Relaxed structures: HfZr4Zn3

In HfZr4Zn3, one Zr atom in 16 (next to 4 Hf, 4 Zn and 4 Zr) was replaced by V, Lu or W. All runs used one cell of 32 atoms, in which the atoms and the lattice relaxed.

HfZr4Zn3 (P4/mmm), relaxed in PBEsol:
{"group": "P4/mmm", "cell": {"a": 3.153, "c": 15.24}, "sites": [["Hf", "1a", 0, 0, 0], ["Zn", "1b", 0, 0, 0.5], ["Zn", "2g", 0, 0, 0.2636], ["Zr", "2h", 0.5, 0.5, 0.1423], ["Zr", "2h", 0.5, 0.5, 0.3811]]}

HfZr4Zn3 (P4/mmm), relaxed in HSE06 (doubtful: it relaxed to a cell whose proportions differ from the given one's by over 8%):
{"group": "P4/mmm", "cell": {"a": 3.287, "c": 14.632}, "sites": [["Hf", "1a", 0, 0, 0], ["Zn", "1b", 0, 0, 0.5], ["Zn", "2g", 0, 0, 0.2665], ["Zr", "2h", 0.5, 0.5, 0.1459], ["Zr", "2h", 0.5, 0.5, 0.383]]}

HfZr4Zn3 (P4/mmm), relaxed in HISS (doubtful: it relaxed to a cell whose proportions differ from the given one's by over 8%):
{"group": "P4/mmm", "cell": {"a": 3.294, "c": 14.568}, "sites": [["Hf", "1a", 0, 0, 0], ["Zn", "1b", 0, 0, 0.5], ["Zn", "2g", 0, 0, 0.2675], ["Zr", "2h", 0.5, 0.5, 0.1468], ["Zr", "2h", 0.5, 0.5, 0.3835]]}

V substituting for Zr (next to 4 Hf, 4 Zn and 4 Zr) in HfZr4Zn3 (P4/mmm), 1 in 16, spin-polarized, relaxed in PBEsol:
{"group": "I4mm", "cell": {"a": 6.285, "c": 30.211}, "sites": [["Hf", "8c", 0.2482, 0.2482, 0.2528], ["V", "2a", 0, 0, 0.3149], ["Zn", "8c", 0.2211, 0.2211, 0.3789], ["Zn", "8c", 0.234, 0.234, 0.9988], ["Zn", "8c", 0.243, 0.243, 0.619], ["Zr", "2a", 0, 0, 0.0623], ["Zr", "2a", 0, 0, 0.1805], ["Zr", "2a", 0, 0, 0.4448], ["Zr", "2a", 0, 0, 0.5568], ["Zr", "2a", 0, 0, 0.6815], ["Zr", "2a", 0, 0, 0.8247], ["Zr", "2a", 0, 0, 0.9333], ["Zr", "4b", 0, 0.5, 0.0592], ["Zr", "4b", 0, 0.5, 0.1806], ["Zr", "4b", 0, 0.5, 0.3228], ["Zr", "4b", 0, 0.5, 0.439]]}

V substituting for Zr (next to 4 Hf, 4 Zn and 4 Zr) in HfZr4Zn3 (P4/mmm), 1 in 16, spin-polarized, relaxed in r2SCAN (doubtful):
{"group": "I4mm", "cell": {"a": 6.521, "c": 29.065}, "sites": [["Hf", "8c", 0.2494, 0.2494, 0.2523], ["V", "2a", 0, 0, 0.3146], ["Zn", "8c", 0.2237, 0.2237, 0.3797], ["Zn", "8c", 0.2383, 0.2383, 0.9992], ["Zn", "8c", 0.2465, 0.2465, 0.6182], ["Zr", "2a", 0, 0, 0.0612], ["Zr", "2a", 0, 0, 0.1796], ["Zr", "2a", 0, 0, 0.4452], ["Zr", "2a", 0, 0, 0.5575], ["Zr", "2a", 0, 0, 0.6796], ["Zr", "2a", 0, 0, 0.8253], ["Zr", "2a", 0, 0, 0.9348], ["Zr", "4b", 0, 0.5, 0.0589], ["Zr", "4b", 0, 0.5, 0.1791], ["Zr", "4b", 0, 0.5, 0.324], ["Zr", "4b", 0, 0.5, 0.4402]]}

Lu substituting for Zr (next to 4 Hf, 4 Zn and 4 Zr) in HfZr4Zn3 (P4/mmm), 1 in 16, relaxed in PBEsol:
{"group": "I4mm", "cell": {"a": 6.321, "c": 30.484}, "sites": [["Hf", "8c", 0.2492, 0.2492, 0.2492], ["Lu", "2a", 0, 0, 0.324], ["Zn", "8c", 0.2397, 0.2397, 0.8824], ["Zn", "8c", 0.2452, 0.2452, 0.5003], ["Zn", "8c", 0.2493, 0.2493, 0.118], ["Zr", "2a", 0, 0, 0.0591], ["Zr", "2a", 0, 0, 0.1783], ["Zr", "2a", 0, 0, 0.4401], ["Zr", "2a", 0, 0, 0.5605], ["Zr", "2a", 0, 0, 0.679], ["Zr", "2a", 0, 0, 0.8196], ["Zr", "2a", 0, 0, 0.9435], ["Zr", "4b", 0, 0.5, 0.0594], ["Zr", "4b", 0, 0.5, 0.1782], ["Zr", "4b", 0, 0.5, 0.3199], ["Zr", "4b", 0, 0.5, 0.4406]]}

Lu substituting for Zr (next to 4 Hf, 4 Zn and 4 Zr) in HfZr4Zn3 (P4/mmm), 1 in 16, relaxed in r2SCAN (doubtful: it relaxed to a cell whose proportions differ from the given one's by over 8%):
{"group": "I4mm", "cell": {"a": 6.559, "c": 29.282}, "sites": [["Hf", "8c", 0.2493, 0.2493, 0.749], ["Lu", "2a", 0, 0, 0.3244], ["Zn", "8c", 0.2453, 0.2453, 0.8836], ["Zn", "8c", 0.2491, 0.2491, 0.6169], ["Zn", "8c", 0.2491, 0.2491, 0.5004], ["Zr", "2a", 0, 0, 0.059], ["Zr", "2a", 0, 0, 0.1765], ["Zr", "2a", 0, 0, 0.4419], ["Zr", "2a", 0, 0, 0.559], ["Zr", "2a", 0, 0, 0.6773], ["Zr", "2a", 0, 0, 0.8218], ["Zr", "2a", 0, 0, 0.9429], ["Zr", "4b", 0, 0.5, 0.0587], ["Zr", "4b", 0, 0.5, 0.1767], ["Zr", "4b", 0, 0.5, 0.322], ["Zr", "4b", 0, 0.5, 0.4415]]}

W substituting for Zr (next to 4 Hf, 4 Zn and 4 Zr) in HfZr4Zn3 (P4/mmm), 1 in 16, relaxed in PBEsol:
{"group": "I4mm", "cell": {"a": 6.27, "c": 30.419}, "sites": [["Hf", "8c", 0.2497, 0.2497, 0.7522], ["W", "2a", 0, 0, 0.3143], ["Zn", "8c", 0.221, 0.221, 0.3796], ["Zn", "8c", 0.2346, 0.2346, 0.9989], ["Zn", "8c", 0.2454, 0.2454, 0.6188], ["Zr", "2a", 0, 0, 0.0619], ["Zr", "2a", 0, 0, 0.1808], ["Zr", "2a", 0, 0, 0.4451], ["Zr", "2a", 0, 0, 0.5573], ["Zr", "2a", 0, 0, 0.6805], ["Zr", "2a", 0, 0, 0.8247], ["Zr", "2a", 0, 0, 0.9334], ["Zr", "4b", 0, 0.5, 0.0592], ["Zr", "4b", 0, 0.5, 0.1804], ["Zr", "4b", 0, 0.5, 0.323], ["Zr", "4b", 0, 0.5, 0.4393]]}

W substituting for Zr (next to 4 Hf, 4 Zn and 4 Zr) in HfZr4Zn3 (P4/mmm), 1 in 16, relaxed in r2SCAN:
{"group": "I4mm", "cell": {"a": 6.382, "c": 30.286}, "sites": [["Hf", "8c", 0.25, 0.25, 0.2523], ["W", "2a", 0, 0, 0.3145], ["Zn", "8c", 0.2209, 0.2209, 0.3798], ["Zn", "8c", 0.236, 0.236, 0.999], ["Zn", "8c", 0.2463, 0.2463, 0.6184], ["Zr", "2a", 0, 0, 0.0615], ["Zr", "2a", 0, 0, 0.1805], ["Zr", "2a", 0, 0, 0.4452], ["Zr", "2a", 0, 0, 0.5575], ["Zr", "2a", 0, 0, 0.6798], ["Zr", "2a", 0, 0, 0.8253], ["Zr", "2a", 0, 0, 0.934], ["Zr", "4b", 0, 0.5, 0.0591], ["Zr", "4b", 0, 0.5, 0.1798], ["Zr", "4b", 0, 0.5, 0.3236], ["Zr", "4b", 0, 0.5, 0.4396]]}

W substituting for Zr (next to 4 Hf, 4 Zn and 4 Zr) in HfZr4Zn3 (P4/mmm), 1 in 16, relaxed in HSE06:
{"group": "I4mm", "cell": {"a": 6.43, "c": 30.139}, "sites": [["Hf", "8c", 0.2499, 0.2499, 0.752], ["W", "2a", 0, 0, 0.3145], ["Zn", "8c", 0.2248, 0.2248, 0.38], ["Zn", "8c", 0.2398, 0.2398, 0.9993], ["Zn", "8c", 0.2474, 0.2474, 0.6181], ["Zr", "2a", 0, 0, 0.0607], ["Zr", "2a", 0, 0, 0.18], ["Zr", "2a", 0, 0, 0.4442], ["Zr", "2a", 0, 0, 0.5579], ["Zr", "2a", 0, 0, 0.6795], ["Zr", "2a", 0, 0, 0.8247], ["Zr", "2a", 0, 0, 0.9348], ["Zr", "4b", 0, 0.5, 0.0595], ["Zr", "4b", 0, 0.5, 0.1799], ["Zr", "4b", 0, 0.5, 0.3235], ["Zr", "4b", 0, 0.5, 0.4401]]}

W substituting for Zr (next to 4 Hf, 4 Zn and 4 Zr) in HfZr4Zn3 (P4/mmm), 1 in 16, relaxed in HISS (doubtful: it relaxed to a cell whose proportions differ from the given one's by over 8%):
{"group": "I4mm", "cell": {"a": 6.538, "c": 29.093}, "sites": [["Hf", "8c", 0.2499, 0.2499, 0.2521], ["W", "2a", 0, 0, 0.3159], ["Zn", "8c", 0.2283, 0.2283, 0.3804], ["Zn", "8c", 0.2431, 0.2431, 0.9996], ["Zn", "8c", 0.2496, 0.2496, 0.6174], ["Zr", "2a", 0, 0, 0.0594], ["Zr", "2a", 0, 0, 0.1795], ["Zr", "2a", 0, 0, 0.4438], ["Zr", "2a", 0, 0, 0.5579], ["Zr", "2a", 0, 0, 0.6782], ["Zr", "2a", 0, 0, 0.8256], ["Zr", "2a", 0, 0, 0.9364], ["Zr", "4b", 0, 0.5, 0.0588], ["Zr", "4b", 0, 0.5, 0.1786], ["Zr", "4b", 0, 0.5, 0.3242], ["Zr", "4b", 0, 0.5, 0.441]]}
